Trigonal Na2Ta2SeS3 from first principles

Na2Ta2SeS3 was derived from Li2Ta2SeS3 (P3m1) by replacing Li by Na.

How was it computed?
We optimised the atoms and lattice with plane-wave r2SCAN in our DFT code, keeping the symmetry. We then ran the hybrid HSE06 (VASP) and the hybrid DD-RSH-CAM+SOC (our DFT code) on the result. For comparison we relaxed it with PBEsol (our DFT code).

Computing times, on virtual CPUs of a shared AMD EPYC server
Method | k-points | One run
r2SCAN (our DFT code) | 9×9×2 | 30 s on 1 CPU
PBEsol (our DFT code) | 9×9×2 | 21 s on 1 CPU
r2SCAN+rVV10+SOC (our DFT code) | 9×9×2 | 60 s on 1 CPU
SCAN+rVV10 (VASP) | 9×9×2 | not given
DD-RSH-CAM+SOC (our DFT code) | 5×5×1 | 2.3 min on 2 CPUs
HSE06 (VASP) | 7×7×2 | not given
RPA@r2SCAN (VASP) | n/a | not given
One run is the wall time to compute the 8-atom cell from scratch, at fixed geometry with those k-points, plus any analysis of its bands, orbitals and charges, which differs between methods. One run of DD-RSH-CAM+SOC (our DFT code) leaves out the run for its permittivity. Semilocal runs correct the energies, forces and stresses of HSE06 (VASP) for a coarse k-mesh, and a single run's time leaves them out. The RPA's time for a cell covers about twenty starts of its program, on the primitive cell and several k-meshes, which count as one run.

The formation energy's elemental references include the S8 molecule. DD-RSH-CAM is a range-separated dielectric-dependent hybrid on PBE, with full exact exchange at short range and a share 1/ε∞ at long range. Its range is here the published mean, and isn't fitted. By the cell's electronic permittivity in r2SCAN, 1/ε∞ is 9.6%. The HSE06 k-mesh is coarse, which can put its gap about 0.05 eV off.

What does the calculation predict?
Property | Method and value
Band gap (eV) | r2SCAN gives 0.74, HSE06 gives 1.02, PBEsol gives 0.50, DD-RSH-CAM+SOC gives 0.96
Formation energy (eV/atom) | r2SCAN gives −1.308, PBEsol gives −1.192
Volume per atom (Å³) | r2SCAN gives 18.26, PBEsol gives 17.93
Mean static permittivity | r2SCAN gives 11.9, PBEsol gives 12.8
Bulk modulus (GPa) | PBEsol gives 82
Harmonic-mean electron mass (m_e) | r2SCAN gives 0.518, PBEsol gives 0.477
Harmonic-mean hole mass (m_e) | r2SCAN gives 0.62, PBEsol gives 0.64

In r2SCAN the gap is indirect; the valence edge is mainly Ta d; the conduction edge is mainly Ta d and Na s.

What is known of its stability?
At 0 K, r2SCAN finds no imaginary vibration at the zone centre. The RPA's numerical error is about 5 meV per atom in a crystal with a clear gap and 15 in one without, or at times three times that, so it doesn't resolve smaller differences. In RPA@r2SCAN (VASP), at the r2SCAN geometry, this crystal's formation energy from the elements is −1.364 eV/atom.

Where are the atoms?
The crystal is trigonal (P3m1). Its primitive cell in POSCAR format:
Na2Ta2SeS3
1.0
2.9667 0 -1.7128
-2.9667 0 -1.7128
0 14.3758 0
Na S Se Ta
2 3 1 2
Direct
0 0 0.9978
0 0 0.4886
0.3333 0.6667 0.626
0.6667 0.3333 0.135
0.6667 0.3333 0.3496
0.3333 0.6667 0.8499
0 0 0.2424
0 0 0.7327